Monoclinic Cu2Ni2AgAuIn4 from first principles

This crystal was built from PdNiAgIn2 (P3m1; itself made from Ni2In3 by substitution) by replacing Pd by Cu, then replacing 50% of the Ag by Au in an ordered pattern.

Structure relaxed by PBEsol in our DFT code. Relaxed separately: the hybrid HSE06 (our DFT code), the hybrid HISS+SOC (our DFT code) and the machine-learned potential PET-OMat-S.

Computing times, on virtual CPUs of a shared AMD EPYC server
Method | k-points | One run
PBEsol (our DFT code) | 7×7×7 | 2.7 min on 1 CPU
SCAN+rVV10 (VASP) | 7×7×7 | not given
r2SCAN (our DFT code) | 7×7×7 | 2.6 min on 1 CPU
HSE06 (our DFT code) | 7×7×7 | 2.3 min on 12 CPUs
HISS+SOC (our DFT code) | 7×7×7 | 15 min on 16 CPUs
PET-OMat-S | n/a | under 1 s on 1 CPU
One run is the wall time to compute the 10-atom cell from scratch, at fixed geometry with those k-points, plus any analysis of its bands, orbitals and charges, which differs between methods.

The properties listed below are for a state with no moment on Ni. HSE06 tends to make a metal's bands too wide and its moments too large, so a GGA is often nearer to measurement. HISS+SOC tends to make a metal's bands too wide and its moments too large, so a GGA is often nearer to measurement. HISS is a doubly range-separated hybrid on PBE, with exact exchange only at middle range. The density of states is a broadened average over interpolated bands, and can be 20% or more from the value at the Fermi level itself.

The crystal is monoclinic (Cm). Its primitive cell in extended XYZ format, in Å:
10
Lattice="4.3351 0 0 -2.1675 3.7572 5.2438 -2.1675 -3.7597 5.2456" pbc="T T T"
Ni 0 -2.511 5.777
Ni -2.168 1.249 5.78
Cu 0 0.005 4.514
Cu 0 -0.004 9.76
Au 0 0.005 1.886
Ag 0 -0.007 7.117
In 2.168 1.254 3.2
In -2.168 1.254 8.444
In -2.168 -1.254 5.593
In 0 2.5 5.621

Formation energy (eV/atom): PBEsol gives −0.105, HSE06 gives −0.142, PET-OMat-S gives −0.089
Volume per atom (Å³): PBEsol gives 17.09, HSE06 gives 17.64, HISS+SOC gives 17.40, PET-OMat-S gives 18.05
Bulk modulus (GPa): PBEsol gives 111, PET-OMat-S gives 88
Density of states within 0.4 eV of E_F (states/eV per atom): PBEsol gives 0.42, HSE06 gives 0.34, HISS+SOC gives 0.32
Shear modulus (GPa): PBEsol gives 39, PET-OMat-S gives 27
Debye temperature from elasticity (K): PBEsol gives 260, PET-OMat-S gives 218

It has no band gap in PBEsol. It has none in HSE06 or HISS+SOC either.

At 0 K, PBEsol finds no imaginary vibration at the zone centre.